Crystal record: ZrTi3Fe4H4 (Fmm2)

This crystal was derived from TiFeH (Pmma) by replacing 25% of the Ti by Zr in an ordered pattern.

Method
Structure relaxed by r2SCAN in a DFT program. Relaxed separately: the hybrid HSE06, PBEsol and the machine-learned potential PET-OMat-S.

Computing times, on virtual CPUs of a shared AMD EPYC server
Method | k-points | One run
r2SCAN | 8×8×8 | 3.1 min on 1 CPU
PBEsol | 8×8×8 | 93 s on 1 CPU
r2SCAN+rVV10 | 8×8×8 | 1.8 min on 1 CPU
HSE06 | 8×8×8 | 2.3 min on 8 CPUs
PET-OMat-S | n/a | under 1 s on 1 CPU
PBEsol+DMFT (w2dynamics) | 8×8×8 | not given
One run is the wall time to compute the 12-atom cell from scratch, at fixed geometry with those k-points, plus any analysis of its bands, orbitals and charges, which differs between methods. DMFT's k-points and times are for primitive cells, which can have fewer atoms, and one run covers its bands and all the iterations of its loop.

The properties listed below are for a state with no moment on Fe. HSE06 tends to make a metal's bands too wide and its moments too large, so a GGA is often nearer to measurement. The density of states is a broadened average over interpolated bands, and can be 20% or more from the value at the Fermi level itself. A review of the runs doubts the formation energy from r2SCAN, r2SCAN+rVV10 and HSE06, as a missing or small moment may come from starting with too little spin, or none.

Structure
{"space_group": "Fmm2 (No. 42)", "abc_angstrom": [5.901, 8.583, 9.238], "angles": [90, 90, 90], "sites": [["H", "16e", 0.2616, 0.1278, 0.373], ["Zr", "4a", 0, 0, 0.4963], ["Ti", "4a", 0, 0, 0.0049], ["Ti", "8c", 0, 0.2513, 0.2464], ["Fe", "8d", 0.2469, 0, 0.2273], ["Fe", "8b", 0.25, 0.25, 0.0298]]}

Properties
Property | r2SCAN | HSE06 | PBEsol | PET-OMat-S
Formation energy (eV/atom) | −0.145 | 0.063 | −0.369 | −0.301
Volume per atom (Å³) | 9.75 | 9.68 | 9.56 | 9.94
Bulk modulus (GPa) | 187 | n/a | 192 | 155
Density of states within 0.4 eV of E_F (states/eV per atom) | 0.56 | 0.32 | 0.65 | n/a
Shear modulus (GPa) | 83 | n/a | 77 | 63
Debye temperature from elasticity (K) | 555 | n/a | 533 | 485

It has no band gap in r2SCAN, and the states at the Fermi level are mainly Fe d and Ti d. It has none in HSE06 either. Dynamical mean-field theory (PBEsol+DMFT in w2dynamics; U = 6.6 eV and J = 0.82 eV on Fe d; U = 3.7 eV and J = 0.57 eV on Ti d) describes the paramagnet at 600 K. Such results depend on U and J. The paramagnet is a Fermi liquid. It has a mass enhancement of 1.5 and no large unscreened d moment.

Stability
At 0 K, PBEsol finds no imaginary vibration at the zone centre. Its r2SCAN energy of mixing from TiFeH and ZrFeH in the Pmma structure is +55 meV/atom.